HfNbAs4 (Cm)

HfNbAs4 was derived from HfMoAs4 (Cm; itself made from NbAs2 by substitution) by replacing Mo by Nb.

How was it computed?
We optimised the atoms and lattice with plane-wave PBEsol in VASP, keeping the symmetry. For comparison we relaxed it with the machine-learned potential PET-OMat-S.

Computing times, on virtual CPUs of a shared server
Method | k-points | One run
PBEsol (VASP) | 13×13×6 | 2.6 min on 6 CPUs
MS2 (VASP) | 13×13×6 | 7.9 min on 4 CPUs
PET-OMat-S | n/a | under 1 s on 1 CPU
One run is the wall time to compute the 6-atom cell from scratch, at fixed geometry with those k-points, plus any analysis of its bands, orbitals and charges, which differs between methods.

The density of states is a broadened average over interpolated bands, and can be 20% or more from the value at the Fermi level itself.

Where are the atoms?
The crystal is monoclinic (Cm). Its primitive cell in extended XYZ format, in Å:
6
Lattice="4.7452 -1.6656 0.0144 4.7452 1.6656 0.0144 -3.8863 0 6.9879" pbc="T T T"
As 6.324 0 3.278
As -0.73 0 3.607
As 2.212 0 6.326
As 3.409 0 0.809
Nb 0.733 0 1.383
Hf 4.864 0 5.647

What does the calculation predict?
Method | Formation energy (eV/atom) | Volume per atom (Å³) | Bulk modulus (GPa) | Density of states at E_F (states/eV per atom)
PBEsol | −0.622 | 18.44 | n/a | 0.37
PET-OMat-S | −0.546 | 19.35 | 95 | n/a

It has no band gap in PBEsol, and the states at the Fermi level are mainly As p, Hf d and Nb d.

What is known of its stability?
At 0 K, PET-OMat-S finds no imaginary vibration in a supercell of 48 atoms.